Crystal record: PbTiO2Te (Pmm2)

PbTiO2Te was modelled from PbTiO2S (Pmm2; itself made from PbTiO3 by substitution) by replacing S by Te.

Method
PBEsol: plane-wave DFT (VASP), gave the structure

Computing times, on virtual CPUs of a shared server
Method | k-points | One run
PBEsol (VASP) | 10×8×8 | 5.5 min on 1 CPU
r2SCAN (VASP) | 10×8×8 | 6 min on 2 CPUs
One run is the wall time to compute the 5-atom cell from scratch, at fixed geometry with those k-points, plus any analysis of its bands, orbitals and charges, which differs between methods.

The cell's proportions changed by 24% as it relaxed. A machine-learned potential finds that this structure, once disturbed, distorts and gains at least 127 meV per atom. The density of states is a broadened average over interpolated bands, and can be 20% or more from the value at the Fermi level itself. The orbitals' densities at the program's own Fermi level add up to more than the PBEsol density of states. Two such values in three are over 10% too low, and some by half.

Properties
Property | PBEsol
Formation energy (eV/atom) | −1.525
Volume per atom (Å³) | 20.10
Density of states at E_F (states/eV per atom) | 0.11

It has no band gap in PBEsol. The machine-learned potential SevenNet-0 has no result, as it relaxes the crystal to another structure.

Structure
The crystal is orthorhombic (Pmm2). Its primitive cell in JSON:
{"lattice_angstrom": [[3.7007, 0.0, 0.0], [0.0, 5.0344, 0.0], [0.0, 0.0, 5.3937]], "species": ["O", "O", "Te", "Ti", "Pb"], "fractional": [[0.0, 0.5, 0.5931], [0.5, 0.5, 0.9839], [0.5, 0.0, 0.4509], [0.5, 0.5, 0.664], [0.0, 0.0, 0.9983]]}